Relaxed structures: TiNiAl2

One point defect at a time was put into TiNiAl2: Al vacancy; Ti-on-Al antisite; Ti-on-Ni antisite. The perfect cell has 32 atoms. Its lattice was held, and the atoms relaxed.

A neutral Al vacancy in TiNiAl2 (P4/mmm), 32-atom cell, relaxed in r2SCAN:
{"group": "I4mm", "cell": {"a": 8.042, "c": 13.689}, "sites": [["Al", "2a", 0, 0, 0.3534], ["Al", "2a", 0, 0, 0.6448], ["Al", "2a", 0, 0, 0.8588], ["Al", "4b", 0, 0.5, 0.1456], ["Al", "4b", 0, 0.5, 0.3546], ["Al", "8c", 0.2487, 0.2487, 0.3556], ["Al", "8c", 0.2493, 0.2493, 0.6453], ["Ni", "8d", 0, 0.247, 0.2473], ["Ni", "8d", 0, 0.2498, 0.752], ["Ti", "8d", 0, 0.2504, 0.4991], ["Ti", "8d", 0, 0.2524, 0.0004]]}

A neutral Al vacancy in TiNiAl2 (P4/mmm), 32-atom cell, relaxed in PBEsol:
{"group": "I4mm", "cell": {"a": 7.991, "c": 13.735}, "sites": [["Al", "2a", 0, 0, 0.3543], ["Al", "2a", 0, 0, 0.6439], ["Al", "2a", 0, 0, 0.859], ["Al", "4b", 0, 0.5, 0.1449], ["Al", "4b", 0, 0.5, 0.3552], ["Al", "8c", 0.249, 0.249, 0.3562], ["Al", "8c", 0.2496, 0.2496, 0.1447], ["Ni", "8d", 0, 0.2469, 0.2478], ["Ni", "8d", 0, 0.2497, 0.7515], ["Ti", "8d", 0, 0.2507, 0.4992], ["Ti", "8d", 0, 0.2518, 0.0004]]}

A neutral Ti-on-Al antisite in TiNiAl2 (P4/mmm), 32-atom cell, relaxed in r2SCAN:
{"group": "I4mm", "cell": {"a": 8.042, "c": 13.689}, "sites": [["Al", "2a", 0, 0, 0.3557], ["Al", "2a", 0, 0, 0.6446], ["Al", "2a", 0, 0, 0.8567], ["Al", "4b", 0, 0.5, 0.145], ["Al", "4b", 0, 0.5, 0.3559], ["Al", "8c", 0.2493, 0.2493, 0.6439], ["Al", "8c", 0.2499, 0.2499, 0.3551], ["Ni", "8d", 0, 0.2492, 0.7509], ["Ni", "8d", 0, 0.2503, 0.2504], ["Ti", "2a", 0, 0, 0.1411], ["Ti", "8d", 0, 0.2482, 0.4991], ["Ti", "8d", 0, 0.2508, 0.0005]]}

A neutral Ti-on-Al antisite in TiNiAl2 (P4/mmm), 32-atom cell, relaxed in PBEsol:
{"group": "I4mm", "cell": {"a": 7.991, "c": 13.735}, "sites": [["Al", "2a", 0, 0, 0.3562], ["Al", "2a", 0, 0, 0.6438], ["Al", "2a", 0, 0, 0.8571], ["Al", "4b", 0, 0.5, 0.1442], ["Al", "4b", 0, 0.5, 0.3567], ["Al", "8c", 0.2496, 0.2496, 0.6432], ["Al", "8c", 0.2499, 0.2499, 0.8559], ["Ni", "8d", 0, 0.2493, 0.7506], ["Ni", "8d", 0, 0.2502, 0.2505], ["Ti", "2a", 0, 0, 0.1408], ["Ti", "8d", 0, 0.2483, 0.4993], ["Ti", "8d", 0, 0.25, 0.0007]]}

A neutral Ti-on-Ni antisite in TiNiAl2 (P4/mmm), 32-atom cell, relaxed in r2SCAN:
{"group": "I4/mmm", "cell": {"a": 8.042, "c": 13.689}, "sites": [["Al", "16n", 0, 0.2467, 0.3941], ["Al", "16n", 0, 0.264, 0.1102], ["Ni", "2b", 0, 0, 0.5], ["Ni", "4c", 0, 0.5, 0], ["Ni", "8h", 0.2454, 0.2454, 0], ["Ti", "2a", 0, 0, 0], ["Ti", "4d", 0, 0.5, 0.25], ["Ti", "4e", 0, 0, 0.246], ["Ti", "8f", 0.25, 0.25, 0.25]]}

A neutral Ti-on-Ni antisite in TiNiAl2 (P4/mmm), 32-atom cell, relaxed in PBEsol:
{"group": "I4/mmm", "cell": {"a": 7.991, "c": 13.735}, "sites": [["Al", "16n", 0, 0.2466, 0.3934], ["Al", "16n", 0, 0.263, 0.111], ["Ni", "2b", 0, 0, 0.5], ["Ni", "4c", 0, 0.5, 0], ["Ni", "8h", 0.2457, 0.2457, 0], ["Ti", "2a", 0, 0, 0], ["Ti", "4d", 0, 0.5, 0.25], ["Ti", "4e", 0, 0, 0.2464], ["Ti", "8f", 0.25, 0.25, 0.25]]}
